Computed properties of Mn2Cd2N (Cmmm)

The starting structure is that of Mn4N (Pm-3m), with 1/2 of the Mn replaced by Cd in one ordered arrangement.

How was it computed?
PBE: plane-wave DFT (VASP), gave the structure
SCAN: meta-GGA DFT (VASP), at the PBE geometry

Computing times, on virtual CPUs of a shared server
Method | k-points | One run
PBE (VASP) | 7×7×7 | 4.7 min on 6 CPUs
SCAN (VASP) | 7×7×7 | 9.6 min on 16 CPUs
One run is the wall time to compute the 10-atom cell from scratch, at fixed geometry with those k-points, plus any analysis of its bands, orbitals and charges, which differs between methods.

A machine-learned potential finds that this structure, once disturbed, distorts and gains at least 99 meV per atom. The density of states is a broadened average over interpolated bands, and can be 20% or more from the value at the Fermi level itself. The formation energy's elemental references include antiferromagnetic fcc Mn. Bulk Mn2Cd2N was computed with one antiparallel order, which can lower its symmetry. At its relaxed geometry under PBE, the parallel order ends about 180 meV per magnetic atom higher, and no other order was tried.

Where are the atoms?
data_Mn2Cd2N
_symmetry_space_group_name_H-M 'Cmmm'
_symmetry_Int_Tables_number 65
_cell_length_a 5.452
_cell_length_b 5.61
_cell_length_c 5.078
_cell_angle_alpha 90
_cell_angle_beta 90
_cell_angle_gamma 90
loop_
_atom_site_label
_atom_site_fract_x
_atom_site_fract_y
_atom_site_fract_z
N1 0 0.5 0.5
Mn1 0.25 0.25 0.5
Cd1 0 0 0
Cd2 0 0.5 0

What does the calculation predict?
Property | Method and value
Formation energy (eV/atom) | PBE gives 0.113
Volume per atom (Å³) | PBE gives 15.53
Density of states within 0.4 eV of E_F (states/eV per atom) | PBE gives 0.60, SCAN gives 0.51

It has no band gap in PBE, and the states at the Fermi level are mainly Mn d. Local-orbital PBEsol in the program SIESTA disagrees on the volume per atom, giving 14.39 Å³.

What is known of its stability?
The machine-learned potential PET-OMat-S relaxes the crystal into a higher symmetry, or very nearly so. In PBE it is unstable against its elements.